Relaxed structures: WMo4

In WMo4, every Mo atom was replaced by Ti or Nb. Each began in the structure of WMo4, and the atoms and the lattice relaxed within its symmetry.

WMo4 (C2/m), relaxed in r2SCAN+SOC (our DFT code):
{"group": "C2/m", "cell": {"a": 13.008, "b": 4.457, "c": 2.735, "beta": 98.03}, "sites": [["Mo", "4i", 0.1001, 0.5, 0.4024], ["Mo", "4i", 0.2, 0, 0.8], ["W", "2a", 0, 0, 0]]}

WMo4 (C2/m), relaxed in HSE06 (our DFT code):
{"group": "C2/m", "cell": {"a": 12.963, "b": 4.441, "c": 2.719, "beta": 98.05}, "sites": [["Mo", "4i", 0.1002, 0.5, 0.403], ["Mo", "4i", 0.2002, 0, 0.7993], ["W", "2a", 0, 0, 0]]}

WMo4 (C2/m), relaxed in HSE03 (our DFT code):
{"group": "C2/m", "cell": {"a": 12.962, "b": 4.446, "c": 2.72, "beta": 97.98}, "sites": [["Mo", "4i", 0.1002, 0.5, 0.4029], ["Mo", "4i", 0.2002, 0, 0.7993], ["W", "2a", 0, 0, 0]]}

WMo4 (C2/m), relaxed in vdW-DF2 (SIESTA):
{"group": "C2/m", "cell": {"a": 13.324, "b": 4.563, "c": 2.799, "beta": 98.05}, "sites": [["Mo", "4i", 0.1, 0.5, 0.4014], ["Mo", "4i", 0.2, 0, 0.8004], ["W", "2a", 0, 0, 0]]}

WTi4 (C2/m), relaxed in r2SCAN+SOC (our DFT code):
{"group": "C2/m", "cell": {"a": 13.316, "b": 4.515, "c": 2.839, "beta": 101.14}, "sites": [["Ti", "4i", 0.0996, 0.5, 0.379], ["Ti", "4i", 0.1913, 0, 0.9154], ["W", "2a", 0, 0, 0]]}

WTi4 (C2/m), relaxed in HSE06 (our DFT code):
{"group": "C2/m", "cell": {"a": 13.297, "b": 4.502, "c": 2.859, "beta": 101.5}, "sites": [["Ti", "4i", 0.1, 0.5, 0.3748], ["Ti", "4i", 0.1885, 0, 0.919], ["W", "2a", 0, 0, 0]]}

WTi4 (C2/m), relaxed in HSE03 (our DFT code):
{"group": "C2/m", "cell": {"a": 13.297, "b": 4.507, "c": 2.856, "beta": 101.48}, "sites": [["Ti", "4i", 0.1, 0.5, 0.3753], ["Ti", "4i", 0.1889, 0, 0.9184], ["W", "2a", 0, 0, 0]]}

WTi4 (C2/m), relaxed in vdW-DF2 (SIESTA):
{"group": "C2/m", "cell": {"a": 13.545, "b": 4.605, "c": 2.878, "beta": 101.1}, "sites": [["Ti", "4i", 0.0999, 0.5, 0.379], ["Ti", "4i", 0.1937, 0, 0.9148], ["W", "2a", 0, 0, 0]]}

WNb4 (C2/m), relaxed in r2SCAN (our DFT code):
{"group": "C2/m", "cell": {"a": 13.479, "b": 4.623, "c": 2.835, "beta": 98.03}, "sites": [["Nb", "4i", 0.0977, 0.5, 0.3943], ["Nb", "4i", 0.1983, 0, 0.7982], ["W", "2a", 0, 0, 0]]}

WNb4 (C2/m), relaxed in r2SCAN+SOC (our DFT code):
{"group": "C2/m", "cell": {"a": 13.481, "b": 4.627, "c": 2.833, "beta": 98.0}, "sites": [["Nb", "4i", 0.0977, 0.5, 0.3948], ["Nb", "4i", 0.1983, 0, 0.7979], ["W", "2a", 0, 0, 0]]}

WNb4 (C2/m), relaxed in HSE06 (our DFT code):
{"group": "C2/m", "cell": {"a": 13.375, "b": 4.606, "c": 2.836, "beta": 97.83}, "sites": [["Nb", "4i", 0.0976, 0.5, 0.3914], ["Nb", "4i", 0.1986, 0, 0.7973], ["W", "2a", 0, 0, 0]]}

WNb4 (C2/m), relaxed in HSE03 (our DFT code):
{"group": "C2/m", "cell": {"a": 13.4, "b": 4.591, "c": 2.845, "beta": 97.96}, "sites": [["Nb", "4i", 0.0975, 0.5, 0.3922], ["Nb", "4i", 0.1985, 0, 0.7981], ["W", "2a", 0, 0, 0]]}

WNb4 (C2/m), relaxed in vdW-DF2 (SIESTA):
{"group": "C2/m", "cell": {"a": 13.772, "b": 4.719, "c": 2.908, "beta": 98.08}, "sites": [["Nb", "4i", 0.0978, 0.5, 0.3934], ["Nb", "4i", 0.1984, 0, 0.8002], ["W", "2a", 0, 0, 0]]}

WTi4 (C2/m), held on the lattice of WMo4, relaxed in r2SCAN (our DFT code):
{"group": "C2/m", "cell": {"a": 13.01, "b": 4.457, "c": 2.734, "beta": 98.03}, "sites": [["Ti", "4i", 0.0996, 0.5, 0.392], ["Ti", "4i", 0.1978, 0, 0.9234], ["W", "2a", 0, 0, 0]]}

WTi4 (C2/m), held on the lattice of WMo4, relaxed in PBEsol (our DFT code):
{"group": "C2/m", "cell": {"a": 12.933, "b": 4.43, "c": 2.715, "beta": 98.05}, "sites": [["Ti", "4i", 0.099, 0.5, 0.3852], ["Ti", "4i", 0.1976, 0, 0.9141], ["W", "2a", 0, 0, 0]]}

WTi4 (C2/m), held on the lattice of WMo4, relaxed in r2SCAN+SOC (our DFT code):
{"group": "C2/m", "cell": {"a": 13.008, "b": 4.457, "c": 2.735, "beta": 98.03}, "sites": [["Ti", "4i", 0.0997, 0.5, 0.3948], ["Ti", "4i", 0.1987, 0, 0.9255], ["W", "2a", 0, 0, 0]]}

WTi4 (C2/m), held on the lattice of WMo4, relaxed in HSE06 (our DFT code):
{"group": "C2/m", "cell": {"a": 12.963, "b": 4.441, "c": 2.719, "beta": 98.05}, "sites": [["Ti", "4i", 0.1014, 0.5, 0.403], ["Ti", "4i", 0.1987, 0, 0.9381], ["W", "2a", 0, 0, 0]]}

WTi4 (C2/m), held on the lattice of WMo4, relaxed in HSE03 (our DFT code):
{"group": "C2/m", "cell": {"a": 12.962, "b": 4.446, "c": 2.72, "beta": 97.98}, "sites": [["Ti", "4i", 0.101, 0.5, 0.4005], ["Ti", "4i", 0.1983, 0, 0.9348], ["W", "2a", 0, 0, 0]]}

WTi4 (C2/m), held on the lattice of WMo4, relaxed in vdW-DF2 (SIESTA):
{"group": "C2/m", "cell": {"a": 13.324, "b": 4.563, "c": 2.799, "beta": 98.05}, "sites": [["Ti", "4i", 0.0996, 0.5, 0.384], ["Ti", "4i", 0.1972, 0, 0.9119], ["W", "2a", 0, 0, 0]]}
